Relaxed structures: CaMg6Cu6

In CaMg6Cu6, one Cu atom in 12 (site 2 of 2) was replaced by Mn, Fe or Zn. All runs used one cell of 26 atoms, in which the atoms and the lattice relaxed.

CaMg6Cu6 (C2/m), relaxed in HSE06:
{"group": "C2/m", "cell": {"a": 10.698, "b": 9.24, "c": 5.237, "beta": 119.22}, "sites": [["Ca", "2a", 0, 0, 0], ["Cu", "4e", 0.25, 0.25, 0], ["Cu", "4f", 0.25, 0.25, 0.5], ["Cu", "4h", 0, 0.232, 0.5], ["Mg", "4g", 0, 0.3384, 0], ["Mg", "4i", 0.1519, 0.5, 0.6517], ["Mg", "4i", 0.1914, 0, 0.6911]]}

CaMg6Cu6 (C2/m), relaxed in HSEsol:
{"group": "C2/m", "cell": {"a": 10.577, "b": 9.143, "c": 5.178, "beta": 119.24}, "sites": [["Ca", "2a", 0, 0, 0], ["Cu", "4e", 0.25, 0.25, 0], ["Cu", "4f", 0.25, 0.25, 0.5], ["Cu", "4h", 0, 0.2325, 0.5], ["Mg", "4g", 0, 0.3375, 0], ["Mg", "4i", 0.1521, 0.5, 0.6518], ["Mg", "4i", 0.1902, 0, 0.6899]]}

Mn substituting for Cu (site 2 of 2) in CaMg6Cu6 (C2/m), 1 in 12, spin-polarized, relaxed in r2SCAN:
26
Lattice="2.603 -4.6006 -4.602 -2.5849 -4.6086 4.6203 -7.8062 4.6294 -4.6289" pbc="T T T"
Mg -5.224 -0.053 -6.014
Ca -7.783 -4.569 -4.597
Cu -0.017 -2.458 -4.61
Cu -5.217 -2.444 -4.604
Mg -2.611 -1.496 -4.603
Mg -7.788 1.535 -4.632
Mg -5.174 0.092 -3.221
Mg -5.164 -4.655 -2.852
Mg -0.003 -4.585 -2.865
Cu -3.862 -6.896 -2.275
Mn -6.492 -2.285 -2.307
Cu -3.886 -2.3 -2.291
Cu -1.296 -2.295 -2.303
Cu -6.501 2.32 -2.317
Mg -7.82 0.085 -1.763
Mg -2.59 -0.005 -1.742
Mg -2.581 -4.584 -1.397
Mg -0.035 -6.074 -0.045
Cu -7.766 -2.125 -0.011
Cu -2.576 -2.132 0.004
Ca -5.201 0 -0.018
Mg -5.143 -3.125 0.059
Mg -2.596 -4.615 1.411
Cu -1.291 -6.899 2.305
Cu -3.89 -2.299 2.308
Cu -1.316 -2.303 2.289

Mn substituting for Cu (site 2 of 2) in CaMg6Cu6 (C2/m), 1 in 12, spin-polarized, relaxed in PBEsol:
26
Lattice="2.5946 -4.5728 -4.5735 -2.5751 -4.57 4.5818 -7.7519 4.5923 -4.5748" pbc="T T T"
Mg -5.163 -0.029 -5.97
Cu -5.201 -2.419 -4.554
Cu -0.003 -2.435 -4.58
Mg -2.593 -1.534 -4.557
Mg -7.728 1.564 -4.587
Ca -7.723 -4.491 -4.547
Mg -5.158 0.06 -3.174
Mg 0.004 -4.554 -2.858
Mg -5.141 -4.6 -2.837
Cu -3.84 -6.847 -2.269
Cu -9.012 -2.262 -2.307
Mn -6.448 -2.27 -2.281
Cu -3.884 -2.277 -2.256
Cu -1.284 -2.281 -2.285
Cu -6.458 2.302 -2.286
Mg -2.573 -0.008 -1.712
Mg -7.754 0.061 -1.726
Mg -2.561 -4.549 -1.396
Mg -0.016 -6.012 -0.029
Mg -5.128 -3.12 0.041
Cu -7.695 -2.121 -0.009
Cu -2.566 -2.127 0.01
Ca -5.173 -0.048 -0.016
Mg -2.583 -4.583 1.408
Cu -3.869 -2.279 2.293
Cu -1.304 -2.285 2.28

Mn substituting for Cu (site 2 of 2) in CaMg6Cu6 (C2/m), 1 in 12, spin-polarized, relaxed in HSEsol:
26
Lattice="2.6072 -4.6025 -4.6125 -2.5877 -4.6207 4.6418 -7.8486 4.643 -4.668" pbc="T T T"
Ca -5.239 0.036 -9.266
Mg -5.272 -0.064 -6.047
Mg -7.833 1.538 -4.664
Cu -0.026 -2.454 -4.622
Cu -5.234 -2.438 -4.631
Mg -2.627 -1.486 -4.629
Mg -5.187 0.115 -3.246
Mg -5.181 -4.675 -2.877
Mg -0.009 -4.59 -2.877
Cu -3.877 -6.904 -2.28
Mn -6.524 -2.285 -2.326
Cu -3.895 -2.306 -2.312
Cu -1.305 -2.296 -2.313
Cu -6.533 2.327 -2.341
Mg -7.866 0.106 -1.775
Mg -2.602 -0.001 -1.748
Mg -2.598 -4.593 -1.404
Mg -0.046 -6.093 -0.053
Cu -7.814 -2.131 -0.02
Cu -2.585 -2.138 -0.004
Ca -5.22 0.015 -0.027
Mg -5.152 -3.119 0.069
Mg -2.601 -4.619 1.42
Cu -1.304 -6.906 2.328
Cu -3.903 -2.305 2.314
Cu -1.322 -2.308 2.296

Fe substituting for Cu (site 2 of 2) in CaMg6Cu6 (C2/m), 1 in 12, spin-polarized, relaxed in r2SCAN:
26
Lattice="2.5683 -4.5918 -4.5965 -2.5605 -4.5924 4.6017 -7.7567 4.6015 -4.6354" pbc="T T T"
Cu -1.303 -2.293 -6.893
Mg -5.189 -0.034 -6.023
Mg -7.73 1.529 -4.653
Ca -7.737 -4.552 -4.62
Cu -0.029 -2.459 -4.609
Cu -5.221 -2.447 -4.602
Mg -2.617 -1.515 -4.596
Mg -5.158 0.048 -3.226
Mg -5.161 -4.624 -2.86
Mg -0.013 -4.578 -2.864
Cu -9.001 -2.288 -2.36
Fe -6.454 -2.289 -2.324
Cu -3.907 -2.29 -2.287
Cu -1.295 -2.294 -2.307
Cu -6.458 2.303 -2.326
Mg -7.747 0.045 -1.787
Mg -2.578 -0.009 -1.749
Mg -2.581 -4.575 -1.406
Mg -0.024 -6.052 -0.036
Mg -5.126 -3.128 0.024
Cu -7.686 -2.131 -0.045
Cu -2.561 -2.128 -0.005
Ca -5.17 -0.026 -0.027
Mg -2.57 -4.605 1.395
Cu -3.86 -2.294 2.292
Cu -1.287 -2.295 2.279

Fe substituting for Cu (site 2 of 2) in CaMg6Cu6 (C2/m), 1 in 12, spin-polarized, relaxed in PBEsol:
26
Lattice="2.5788 -4.5579 -4.5646 -2.569 -4.5551 4.5674 -7.7219 4.5663 -4.5648" pbc="T T T"
Mg -5.135 -0.014 -5.964
Cu 0.001 -2.429 -4.569
Mg -7.702 1.552 -4.581
Ca -7.696 -4.479 -4.546
Cu -5.188 -2.42 -4.534
Mg -2.586 -1.538 -4.547
Mg -5.153 0.028 -3.164
Mg 0 -4.545 -2.85
Mg -5.145 -4.569 -2.826
Cu -3.844 -6.828 -2.275
Cu -8.961 -2.274 -2.305
Fe -6.429 -2.271 -2.28
Cu -3.896 -2.268 -2.256
Cu -1.283 -2.276 -2.282
Cu -6.434 2.286 -2.282
Mg -7.713 0.028 -1.735
Mg -2.567 -0.008 -1.713
Mg -2.558 -4.539 -1.397
Mg -0.001 -5.999 -0.007
Mg -5.135 -3.108 0.011
Cu -7.67 -2.121 -0.027
Cu -2.568 -2.123 0.006
Ca -5.161 -0.063 -0.015
Mg -2.577 -4.568 1.401
Cu -3.857 -2.275 2.284
Cu -1.291 -2.279 2.279

Fe substituting for Cu (site 2 of 2) in CaMg6Cu6 (C2/m), 1 in 12, spin-polarized, relaxed in HSE06:
26
Lattice="2.596 -4.6441 -4.6735 -2.5841 -4.6492 4.6854 -7.8571 4.6629 -4.7313" pbc="T T T"
Cu -1.328 -2.316 -7.01
Mg -5.266 -0.029 -6.133
Ca -7.832 -4.611 -4.711
Cu -5.284 -2.474 -4.701
Cu -0.038 -2.488 -4.687
Mg -2.654 -1.513 -4.679
Mg -7.828 1.538 -4.749
Mg -5.216 0.055 -3.295
Mg -5.221 -4.675 -2.901
Mg -0.015 -4.632 -2.904
Cu -9.122 -2.305 -2.411
Fe -6.533 -2.312 -2.371
Cu -6.539 2.335 -2.377
Cu -3.944 -2.318 -2.331
Cu -1.312 -2.319 -2.348
Mg -2.61 -0.005 -1.793
Mg -7.844 0.052 -1.841
Mg -2.613 -4.631 -1.428
Mg -0.025 -6.124 -0.038
Mg -5.183 -3.162 0.027
Cu -7.782 -2.149 -0.041
Cu -2.587 -2.149 -0.009
Ca -5.234 -0.013 -0.031
Mg -2.596 -4.655 1.417
Cu -3.902 -2.321 2.331
Cu -1.296 -2.321 2.314

Fe substituting for Cu (site 2 of 2) in CaMg6Cu6 (C2/m), 1 in 12, spin-polarized, relaxed in HSEsol:
26
Lattice="2.567 -4.595 -4.6171 -2.5562 -4.6013 4.6297 -7.7678 4.6138 -4.6735" pbc="T T T"
Cu -1.312 -2.291 -6.926
Mg -5.205 -0.03 -6.061
Ca -7.744 -4.559 -4.652
Mg -7.738 1.534 -4.691
Cu -0.036 -2.456 -4.631
Cu -5.225 -2.444 -4.641
Mg -2.625 -1.509 -4.622
Mg -5.157 0.055 -3.251
Mg -5.163 -4.627 -2.877
Mg -0.015 -4.582 -2.88
Cu -9.018 -2.282 -2.38
Fe -6.459 -2.288 -2.341
Cu -3.901 -2.294 -2.302
Cu -1.297 -2.294 -2.32
Cu -6.465 2.31 -2.348
Mg -2.58 -0.006 -1.759
Mg -7.756 0.051 -1.805
Mg -2.584 -4.582 -1.413
Mg -0.026 -6.066 -0.037
Mg -5.125 -3.124 0.028
Cu -7.694 -2.133 -0.042
Cu -2.559 -2.133 -0.008
Ca -5.175 -0.017 -0.031
Mg -2.567 -4.608 1.404
Cu -3.859 -2.298 2.304
Cu -1.283 -2.298 2.287

Zn substituting for Cu (site 2 of 2) in CaMg6Cu6 (C2/m), 1 in 12, relaxed in r2SCAN:
26
Lattice="2.5883 -4.5874 -4.5878 -2.5677 -4.5878 4.6 -7.8025 4.6114 -4.6332" pbc="T T T"
Mg -5.228 -0.027 -6.012
Ca -7.783 -4.554 -4.616
Cu -0.014 -2.453 -4.598
Cu -5.2 -2.44 -4.613
Mg -2.607 -1.49 -4.607
Mg -7.793 1.526 -4.63
Mg -5.171 0.063 -3.226
Mg -5.168 -4.612 -2.869
Mg -0.006 -4.58 -2.855
Cu -3.871 -6.873 -2.296
Zn -6.484 -2.276 -2.319
Cu -3.885 -2.289 -2.304
Cu -1.298 -2.288 -2.302
Cu -6.494 2.312 -2.325
Mg -7.799 0.06 -1.769
Mg -2.591 0.005 -1.75
Mg -2.591 -4.579 -1.402
Mg -0.016 -6.057 -0.031
Mg -5.149 -3.107 0.027
Cu -7.767 -2.112 -0.025
Cu -2.582 -2.122 -0.007
Ca -5.184 0.002 -0.022
Mg -2.574 -4.584 1.397
Cu -1.28 -6.875 2.3
Cu -3.876 -2.288 2.292
Cu -1.294 -2.291 2.292

Zn substituting for Cu (site 2 of 2) in CaMg6Cu6 (C2/m), 1 in 12, relaxed in PBEsol:
26
Lattice="2.5805 -4.567 -4.5623 -2.5627 -4.5679 4.5733 -7.771 4.5883 -4.6001" pbc="T T T"
Mg -5.206 -0.028 -5.98
Ca -7.755 -4.535 -4.584
Cu -5.181 -2.424 -4.582
Cu -0.013 -2.435 -4.571
Mg -2.596 -1.497 -4.578
Mg -7.762 1.528 -4.598
Mg -5.151 0.06 -3.196
Mg -5.149 -4.593 -2.865
Mg -0.005 -4.56 -2.854
Cu -3.858 -6.844 -2.281
Zn -6.46 -2.268 -2.301
Cu -3.872 -2.28 -2.288
Cu -1.293 -2.278 -2.288
Cu -6.469 2.299 -2.307
Mg -2.581 0.004 -1.722
Mg -7.771 0.057 -1.737
Mg -2.581 -4.56 -1.4
Mg -0.018 -6.039 -0.033
Mg -5.131 -3.086 0.03
Cu -7.739 -2.113 -0.021
Cu -2.574 -2.121 -0.005
Ca -5.165 -0.002 -0.019
Mg -2.568 -4.565 1.398
Cu -1.277 -6.845 2.285
Cu -3.865 -2.279 2.28
Cu -1.291 -2.281 2.278

Zn substituting for Cu (site 2 of 2) in CaMg6Cu6 (C2/m), 1 in 12, relaxed in HSE06:
26
Lattice="2.6336 -4.635 -4.6548 -2.5938 -4.6345 4.6769 -7.9204 4.6798 -4.7108" pbc="T T T"
Mg -5.299 -0.016 -6.105
Ca -7.882 -4.567 -4.681
Cu -0.009 -2.475 -4.667
Cu -5.273 -2.449 -4.678
Mg -2.64 -1.5 -4.677
Mg -7.904 1.568 -4.705
Mg -5.245 0.084 -3.277
Mg -5.231 -4.652 -2.902
Mg 0.002 -4.624 -2.886
Zn -6.569 -2.284 -2.353
Cu -6.589 2.351 -2.364
Cu -3.909 -6.933 -2.326
Cu -3.94 -2.302 -2.335
Cu -1.312 -2.306 -2.336
Mg -2.626 0.012 -1.786
Mg -7.907 0.084 -1.803
Mg -2.619 -4.619 -1.42
Mg -0.005 -6.105 -0.029
Mg -5.212 -3.142 0.034
Cu -7.865 -2.118 -0.028
Cu -2.614 -2.137 -0.005
Ca -5.256 0 -0.025
Mg -2.598 -4.628 1.425
Cu -1.278 -6.945 2.341
Cu -3.925 -2.306 2.33
Cu -1.308 -2.314 2.331

Zn substituting for Cu (site 2 of 2) in CaMg6Cu6 (C2/m), 1 in 12, relaxed in HSEsol:
26
Lattice="2.6033 -4.5865 -4.6013 -2.5646 -4.5862 4.6229 -7.8305 4.6301 -4.6566" pbc="T T T"
Mg -5.239 -0.016 -6.037
Mg -7.814 1.561 -4.651
Ca -7.793 -4.518 -4.627
Cu -5.214 -2.419 -4.624
Cu -0.009 -2.444 -4.614
Mg -2.611 -1.495 -4.624
Mg -5.185 0.082 -3.237
Mg -5.172 -4.604 -2.881
Mg 0.001 -4.576 -2.864
Cu -3.865 -6.861 -2.3
Zn -6.495 -2.26 -2.326
Cu -3.895 -2.278 -2.308
Cu -1.297 -2.282 -2.309
Cu -6.514 2.326 -2.337
Mg -2.596 0.011 -1.755
Mg -7.817 0.083 -1.771
Mg -2.59 -4.571 -1.406
Mg -0.005 -6.049 -0.029
Mg -5.154 -3.102 0.033
Cu -7.775 -2.101 -0.028
Cu -2.585 -2.12 -0.004
Ca -5.196 -0.002 -0.025
Mg -2.569 -4.58 1.411
Cu -1.263 -6.872 2.313
Cu -3.881 -2.282 2.303
Cu -1.293 -2.29 2.304
